Relaxed structures: GeSiS4

A uniaxial stress strained GeSiS4 along [110]. Positive strain is tensile. The atoms and the rest of the lattice relaxed, so that the only stress is the imposed one.

GeSiS4 (I-4), relaxed in PBE (Quantum ESPRESSO):
{"group": "I-4", "cell": {"a": 5.733, "c": 8.892}, "sites": [["Ge", "2a", 0, 0, 0], ["S", "8g", 0.2183, 0.7402, 0.1293], ["Si", "2c", 0, 0.5, 0.25]]}

GeSiS4 (I-4), +1.2% uniaxial strain along [110], relaxed in PBE (Quantum ESPRESSO):
{"group": "C2", "cell": {"a": 8.116, "b": 8.837, "c": 5.77, "beta": 134.68}, "sites": [["Ge", "2a", 0, 0.9996, 0], ["S", "4c", 0.2164, 0.8709, 0.4746], ["S", "4c", 0.2386, 0.6295, 0.9548], ["Si", "2b", 0, 0.7497, 0.5]]}

GeSiS4 (I-4), +2.4% uniaxial strain along [110], relaxed in PBE (Quantum ESPRESSO):
{"group": "C2", "cell": {"a": 8.124, "b": 8.782, "c": 5.807, "beta": 134.37}, "sites": [["Ge", "2a", 0, 0.9992, 0], ["S", "4c", 0.2144, 0.8711, 0.4711], ["S", "4c", 0.2371, 0.6296, 0.9512], ["Si", "2b", 0, 0.7493, 0.5]]}

GeSiS4 (I-4), +3.6% uniaxial strain along [110], relaxed in PBE (Quantum ESPRESSO):
{"group": "C2", "cell": {"a": 8.129, "b": 8.73, "c": 5.843, "beta": 134.05}, "sites": [["Ge", "2a", 0, 0.9988, 0], ["S", "4c", 0.2126, 0.8713, 0.4677], ["S", "4c", 0.2355, 0.6298, 0.9477], ["Si", "2b", 0, 0.7489, 0.5]]}

GeSiS4 (I-4), +3.6% uniaxial strain along [110], other dimensions held, relaxed in PBE (Quantum ESPRESSO):
{"group": "C2", "cell": {"a": 8.107, "b": 8.893, "c": 5.837, "beta": 133.99}, "sites": [["Ge", "2a", 0, 0.0013, 0], ["S", "4c", 0.2107, 0.87, 0.946], ["S", "4c", 0.2455, 0.6288, 0.5343], ["Si", "2b", 0, 0.7511, 0.5]]}
